Tetragonal LiBaMn2F11 from first principles

The starting structure is that of LiBaZr2F11 (I4/m), with Zr replaced by Mn.

Method
VASP relaxed the atoms and the lattice in PBE+U, with PBE PAW potentials (Li_sv, F, Mn_pv, Ba_sv_GW), a 520 eV cutoff, Gaussian smearing of 0.05 eV, U = 3.9 eV on Mn d and 4×4×4 k-points along the computed cell's own vectors. r2SCAN was run once at that geometry, with no U, from the same starting spins. The spins are collinear and spin–orbit coupling is left out, so no moment has an orbital part. An atom's moment is the part within a sphere round it, so the atoms' moments needn't add up to the cell's. In a test, such moments on V to Ni lay typically 0.2 to 0.4 μB from measured ordered moments. In a test, a search of spin orders like the one below ended with antiparallel spins for three in four known antiferromagnets, and with parallel ones for seven in eight ferromagnets.

Computing times, on virtual CPUs of a shared Intel Xeon server
Method | k-points | Work | Runs | Total CPU time
PBE+U (VASP) | 4×4×4 | 1 cell of 30 atoms, relaxed | 4 | 6 h
r2SCAN (VASP) | 4×4×4 | 1 cell of 30 atoms, fixed geometry | 1 | 3.1 h
A total includes any relaxation, mostly from another method's geometry, and further runs for band edges, spin states, other properties or references, whose cells and meshes can differ.

A machine-learned potential finds that the relaxed structure, once disturbed, distorts and gains about 37 meV per atom or more. The atoms moved far, or the cell changed much in shape, as it relaxed. So its bonds may not be those of the starting structure. The PBE+U formation energy is against the pure elements, each relaxed by the same method but with no U on Mn. It includes the fitted corrections of Wang et al. (2021) that the Materials Project uses: −0.462 eV for each F and −1.668 eV for each Mn. In a test on known compounds, such values lay typically 0.05 eV per atom from measured enthalpies, and over 0.18 in one case of ten. It doesn't show whether the crystal is stable against other compounds.

Structure
The crystal is tetragonal, I4/mcm (No. 140), with a = 9.176 Å, c = 10.558 Å. These and the sites are of the conventional cell, and the computed one has 30 atoms.

Element | Site | Position | Spin moment in PBE+U (μB) | Spin moment in r2SCAN (μB)
Li | 4b | 0, 1/2, 1/4 | 0.00 | 0.00
F | 32m | 0.2575, 0.0478, 0.1270 | 0.00 | 0.02
F | 8h | 0.2146, 0.2854, 0 | 0.01 | 0.05
F | 4d | 0, 1/2, 0 | 0.00 | 0.02
Mn | 8h | 0.3492, 0.1508, 0 | 2.95 | 2.80
Ba | 4a | 0, 0, 1/4 | 0.00 | 0.00

Results
Net spin moment of the 30-atom cell: PBE+U gives 12.00 μB, r2SCAN gives 12.00 μB
Formation energy: PBE+U gives −2.928 eV/atom
Volume: PBE+U gives 14.82 Å³ per atom

In PBE+U the state given has parallel spins, and a gap at the computed k-points. Its spins started with sizes of 5 μB on Mn. The crystal was first relaxed from a start with parallel spins, and two other patterns of signs were then tried at that geometry. The first state is the one given. The nearest other had antiparallel spins that cancel, and lay within 1 meV per atom of Mn of it, above or below. So small a difference leaves the true order open. The relaxation kept the symmetry of the atoms and their starting spins. Any distortions of under 0.02 Å were then averaged out. The crystal started in the space group I4/m and ended in I4/mcm.